Relaxed structures: Sc2InAlN4

In Sc2InAlN4, one N atom in 16 (next to 3 Al and 3 In) was replaced by C, O or P. All runs used one cell of 32 atoms, in which the atoms and the lattice relaxed.

Sc2InAlN4 (R3m), relaxed in r2SCAN+rVV10:
{"group": "R3m", "cell": {"a": 3.134, "c": 30.63}, "sites": [["Al", "3a", 0, 0, 0.4987], ["In", "3a", 0, 0, 0.2479], ["N", "3a", 0, 0, 0.1286], ["N", "3a", 0, 0, 0.3768], ["N", "3a", 0, 0, 0.6262], ["N", "3a", 0, 0, 0.8678], ["Sc", "3a", 0, 0, 0.001], ["Sc", "3a", 0, 0, 0.753]]}

C substituting for N (next to 3 Al and 3 In) in Sc2InAlN4 (R3m), 1 in 16, spin-polarized, relaxed in r2SCAN:
{"group": "R3m", "cell": {"a": 6.292, "c": 30.842}, "sites": [["Al", "3a", 0, 0, 0.5015], ["Al", "9b", 0.0042, 0.5021, 0.5019], ["C", "3a", 0, 0, 0.1307], ["In", "3a", 0, 0, 0.7518], ["In", "9b", 0.0017, 0.5008, 0.7519], ["N", "3a", 0, 0, 0.3747], ["N", "3a", 0, 0, 0.623], ["N", "3a", 0, 0, 0.8715], ["N", "9b", 0.0024, 0.5012, 0.3726], ["N", "9b", 0.1668, 0.3337, 0.9564], ["N", "9b", 0.167, 0.3339, 0.4658], ["N", "9b", 0.1676, 0.3352, 0.2054], ["Sc", "3a", 0, 0, 0.2472], ["Sc", "3a", 0, 0, 0.9988], ["Sc", "9b", 0.0006, 0.5003, 0.2473], ["Sc", "9b", 0.1671, 0.3341, 0.3323]]}

C substituting for N (next to 3 Al and 3 In) in Sc2InAlN4 (R3m), 1 in 16, spin-polarized, relaxed in r2SCAN+rVV10:
{"group": "R3m", "cell": {"a": 6.28, "c": 30.78}, "sites": [["Al", "3a", 0, 0, 0.5015], ["Al", "9b", 0.0041, 0.502, 0.5019], ["C", "3a", 0, 0, 0.1307], ["In", "3a", 0, 0, 0.7518], ["In", "9b", 0.0016, 0.5008, 0.7519], ["N", "3a", 0, 0, 0.3746], ["N", "3a", 0, 0, 0.623], ["N", "3a", 0, 0, 0.8716], ["N", "9b", 0.0023, 0.5012, 0.3726], ["N", "9b", 0.1668, 0.3337, 0.9564], ["N", "9b", 0.1669, 0.3339, 0.4658], ["N", "9b", 0.1676, 0.3352, 0.2054], ["Sc", "3a", 0, 0, 0.2472], ["Sc", "3a", 0, 0, 0.9988], ["Sc", "9b", 0.0006, 0.5003, 0.2474], ["Sc", "9b", 0.167, 0.334, 0.3323]]}

O substituting for N (next to 3 Al and 3 In) in Sc2InAlN4 (R3m), 1 in 16, relaxed in r2SCAN:
{"group": "R3m", "cell": {"a": 6.266, "c": 30.808}, "sites": [["Al", "3a", 0, 0, 0.5016], ["Al", "9b", 0.0088, 0.5044, 0.5032], ["In", "3a", 0, 0, 0.752], ["In", "9b", 0.1695, 0.3389, 0.0842], ["N", "3a", 0, 0, 0.3734], ["N", "3a", 0, 0, 0.6231], ["N", "3a", 0, 0, 0.8707], ["N", "9b", 0.0004, 0.5002, 0.6231], ["N", "9b", 0.0007, 0.5004, 0.1317], ["N", "9b", 0.0024, 0.5012, 0.8699], ["N", "9b", 0.1675, 0.3351, 0.7085], ["O", "3a", 0, 0, 0.1325], ["Sc", "3a", 0, 0, 0.2473], ["Sc", "3a", 0, 0, 0.9985], ["Sc", "9b", 0.0003, 0.5001, 0.9983], ["Sc", "9b", 0.0009, 0.5005, 0.2481]]}

O substituting for N (next to 3 Al and 3 In) in Sc2InAlN4 (R3m), 1 in 16, relaxed in PBEsol:
{"group": "R3m", "cell": {"a": 6.245, "c": 30.681}, "sites": [["Al", "3a", 0, 0, 0.5018], ["Al", "9b", 0.0077, 0.5039, 0.5033], ["In", "3a", 0, 0, 0.7519], ["In", "9b", 0.1696, 0.3392, 0.0839], ["N", "3a", 0, 0, 0.3728], ["N", "3a", 0, 0, 0.6231], ["N", "3a", 0, 0, 0.8711], ["N", "9b", 0.0004, 0.5002, 0.6231], ["N", "9b", 0.0011, 0.5005, 0.1318], ["N", "9b", 0.0021, 0.5011, 0.8703], ["N", "9b", 0.1675, 0.335, 0.708], ["O", "3a", 0, 0, 0.1332], ["Sc", "3a", 0, 0, 0.2475], ["Sc", "3a", 0, 0, 0.9983], ["Sc", "9b", 0.0002, 0.5001, 0.9981], ["Sc", "9b", 0.0008, 0.5004, 0.2481]]}

O substituting for N (next to 3 Al and 3 In) in Sc2InAlN4 (R3m), 1 in 16, relaxed in r2SCAN+rVV10:
{"group": "R3m", "cell": {"a": 6.254, "c": 30.749}, "sites": [["Al", "3a", 0, 0, 0.5016], ["Al", "9b", 0.0086, 0.5043, 0.5032], ["In", "3a", 0, 0, 0.752], ["In", "9b", 0.1694, 0.3389, 0.0842], ["N", "3a", 0, 0, 0.3734], ["N", "3a", 0, 0, 0.6231], ["N", "3a", 0, 0, 0.8707], ["N", "9b", 0.0004, 0.5002, 0.6231], ["N", "9b", 0.0007, 0.5004, 0.1317], ["N", "9b", 0.0024, 0.5012, 0.8699], ["N", "9b", 0.1675, 0.3351, 0.7085], ["O", "3a", 0, 0, 0.1325], ["Sc", "3a", 0, 0, 0.2474], ["Sc", "3a", 0, 0, 0.9985], ["Sc", "9b", 0.0003, 0.5001, 0.9983], ["Sc", "9b", 0.0009, 0.5005, 0.2481]]}

P substituting for N (next to 3 Al and 3 In) in Sc2InAlN4 (R3m), 1 in 16, relaxed in r2SCAN:
{"group": "R3m", "cell": {"a": 6.383, "c": 31.071}, "sites": [["Al", "3a", 0, 0, 0.5028], ["Al", "9b", 0.0359, 0.518, 0.5022], ["In", "3a", 0, 0, 0.751], ["In", "9b", 0.1714, 0.3428, 0.0824], ["N", "3a", 0, 0, 0.3736], ["N", "3a", 0, 0, 0.6238], ["N", "3a", 0, 0, 0.8717], ["N", "9b", 0.0001, 0.5, 0.6234], ["N", "9b", 0.0038, 0.5019, 0.3721], ["N", "9b", 0.1688, 0.3377, 0.4665], ["N", "9b", 0.1717, 0.3435, 0.2076], ["P", "3a", 0, 0, 0.133], ["Sc", "3a", 0, 0, 0.2454], ["Sc", "3a", 0, 0, 0.9981], ["Sc", "9b", 0.0051, 0.5025, 0.2481], ["Sc", "9b", 0.1677, 0.3354, 0.3311]]}

P substituting for N (next to 3 Al and 3 In) in Sc2InAlN4 (R3m), 1 in 16, relaxed in PBEsol:
{"group": "R3m", "cell": {"a": 6.357, "c": 30.936}, "sites": [["Al", "3a", 0, 0, 0.5023], ["Al", "9b", 0.0336, 0.5168, 0.503], ["In", "3a", 0, 0, 0.7514], ["In", "9b", 0.1715, 0.343, 0.082], ["N", "3a", 0, 0, 0.3729], ["N", "3a", 0, 0, 0.6235], ["N", "3a", 0, 0, 0.8725], ["N", "9b", 0.0001, 0.5, 0.6233], ["N", "9b", 0.0042, 0.5021, 0.3715], ["N", "9b", 0.1685, 0.337, 0.4668], ["N", "9b", 0.1706, 0.3412, 0.2077], ["P", "3a", 0, 0, 0.1325], ["Sc", "3a", 0, 0, 0.2459], ["Sc", "3a", 0, 0, 0.998], ["Sc", "9b", 0.0049, 0.5025, 0.2483], ["Sc", "9b", 0.1678, 0.3356, 0.331]]}

P substituting for N (next to 3 Al and 3 In) in Sc2InAlN4 (R3m), 1 in 16, relaxed in r2SCAN+rVV10:
{"group": "R3m", "cell": {"a": 6.369, "c": 31.007}, "sites": [["Al", "3a", 0, 0, 0.5027], ["Al", "9b", 0.035, 0.5175, 0.5023], ["In", "3a", 0, 0, 0.7511], ["In", "9b", 0.1715, 0.343, 0.0824], ["N", "3a", 0, 0, 0.3734], ["N", "3a", 0, 0, 0.6237], ["N", "3a", 0, 0, 0.8718], ["N", "9b", 0.0001, 0.5, 0.6234], ["N", "9b", 0.0038, 0.5019, 0.3721], ["N", "9b", 0.1687, 0.3374, 0.4664], ["N", "9b", 0.1715, 0.3429, 0.2075], ["P", "3a", 0, 0, 0.1329], ["Sc", "3a", 0, 0, 0.2455], ["Sc", "3a", 0, 0, 0.9982], ["Sc", "9b", 0.0049, 0.5025, 0.2482], ["Sc", "9b", 0.1677, 0.3353, 0.3312]]}
